Relaxed structures: MgGa2GeN4

One point defect at a time was put into MgGa2GeN4: Ga-on-Mg antisite; Ge-on-Ga antisite; Mg-on-Ge antisite. The perfect cell has 32 atoms. Its lattice was held, and the atoms relaxed.

A neutral Ga-on-Mg antisite in MgGa2GeN4 (Pmm2), 32-atom cell, relaxed in PBEsol (VASP):
{"group": "Fmm2", "cell": {"a": 12.737, "b": 12.968, "c": 9.015}, "sites": [["Ga", "4a", 0, 0, 0.3655], ["Ga", "16e", 0.125, 0.1248, 0.1255], ["Ga", "16e", 0.1254, 0.1217, 0.6259], ["Ge", "8b", 0.25, 0.25, 0.3824], ["Ge", "8c", 0, 0.2491, 0.3796], ["Mg", "4a", 0, 0, 0.8724], ["Mg", "8d", 0.2497, 0, 0.3728], ["N", "8c", 0, 0.1275, 0.4939], ["N", "8c", 0, 0.1365, 0.0019], ["N", "8d", 0.1209, 0, 0.2392], ["N", "8d", 0.1259, 0, 0.7371], ["N", "16e", 0.1248, 0.2496, 0.759], ["N", "16e", 0.2499, 0.1336, 0.0017]]}

A neutral Ge-on-Ga antisite in MgGa2GeN4 (Pmm2), 32-atom cell, relaxed in PBEsol (VASP):
32
Lattice="-6.3685 0 -4.5077 6.3685 0 -4.5077 0 -6.4838 -4.5077" pbc="T T T"
Mg -1.595 -6.472 -11.314
Mg 1.595 -6.472 -11.314
N -1.59 -4.743 -10.142
N 1.59 -4.743 -10.142
Ga -3.183 -4.887 -9.011
Ga 0 -4.888 -9.037
Ga 3.183 -4.887 -9.011
Ga 0 -1.594 -9.011
N -3.174 -6.477 -8.018
N 3.174 -6.477 -8.018
N 0 -0.004 -8.017
N 0 -3.261 -7.81
N -3.173 -3.23 -7.796
N 3.173 -3.23 -7.796
Ge -1.58 -3.257 -6.709
Ge 1.58 -3.257 -6.709
Ge -4.757 -3.234 -6.697
Ge 4.757 -3.234 -6.697
N -1.589 -4.746 -5.629
N 1.589 -4.746 -5.629
N -4.767 -1.734 -5.626
N -1.541 -1.743 -5.598
N 1.541 -1.743 -5.598
N 4.767 -1.734 -5.626
Ga 0 -4.905 -4.508
Ga -3.193 -1.587 -4.485
Ge 0 -1.61 -4.501
Ga 3.193 -1.587 -4.485
N 0 -0.057 -3.555
N 0 -3.199 -3.319
Mg -1.597 -0.001 -2.28
Mg 1.597 -0.001 -2.28

A neutral Mg-on-Ge antisite in MgGa2GeN4 (Pmm2), 32-atom cell, spin-polarized, relaxed in PBEsol (VASP):
{"group": "Fmm2", "cell": {"a": 12.737, "b": 12.968, "c": 9.015}, "sites": [["Ga", "16e", 0.1239, 0.1256, 0.8747], ["Ga", "16e", 0.1275, 0.1236, 0.3749], ["Ge", "4a", 0, 0, 0.1336], ["Ge", "8d", 0.2491, 0, 0.6292], ["Mg", "4a", 0, 0, 0.6222], ["Mg", "8b", 0.25, 0.25, 0.1266], ["Mg", "8c", 0, 0.2489, 0.6265], ["N", "8c", 0, 0.1159, 0.2525], ["N", "8c", 0, 0.1216, 0.7606], ["N", "8d", 0.1236, 0, 0.0125], ["N", "8d", 0.1359, 0, 0.5], ["N", "16e", 0.1262, 0.2488, 0.4839], ["N", "16e", 0.2484, 0.1163, 0.7486]]}
